RuTaCN (P63mc)

This crystal was derived from RuMoCN (P63mc; itself made from MoN by substitution) by replacing Mo by Ta.

We optimised the atoms and lattice with plane-wave r2SCAN in VASP, keeping the symmetry. For comparison we relaxed it with PBEsol (VASP) and the machine-learned potential SevenNet-l3i5.

Computing times, on virtual CPUs of a shared AMD EPYC server
Method | k-points | One run
r2SCAN (VASP) | 14×14×3 | 4.4 min on 1 CPU
PBEsol (VASP) | 14×14×3 | 1.9 min on 1 CPU
revTPSS (VASP) | 14×14×3 | 6.7 min on 1 CPU
SevenNet-l3i5 | n/a | under 1 s on 1 CPU
One run is the wall time to compute the 8-atom cell from scratch, at fixed geometry with those k-points, plus any analysis of its bands, orbitals and charges, which differs between methods.

A machine-learned potential finds that this structure, once disturbed, distorts and gains at least 142 meV per atom. The formation energy's elemental references include diamond-cubic C. The density of states is a broadened average over interpolated bands, and can be 20% or more from the value at the Fermi level itself. A review of the runs doubts the formation energy and density of states from revTPSS (VASP), as the result may owe much to the strain of another method's geometry.

The crystal is hexagonal (P63mc). Its primitive cell in extended XYZ format, in Å:
8
Lattice="3.1665 0 0 -1.5833 2.7423 0 0 0 11.5795" pbc="T T T"
C 1.583 0.914 7.32
C 0 1.828 1.53
N 0 1.828 4.841
N 1.583 0.914 10.631
Ta 0 0 5.721
Ta 0 0 11.511
Ru 0 0 2.382
Ru 0 0 8.171

At 0 K, SevenNet-l3i5 finds it unstable, with imaginary vibration at the zone centre (down to 53i cm⁻¹).

Method | Formation energy (eV/atom) | Volume per atom (Å³) | Density of states at E_F (states/eV per atom)
r2SCAN | −0.177 | 12.57 | 0.18
PBEsol | −0.119 | 10.64 | 0.64
SevenNet-l3i5 | −0.135 | 11.97 | n/a

It has no band gap in r2SCAN, and the states at the Fermi level are mainly Ru d.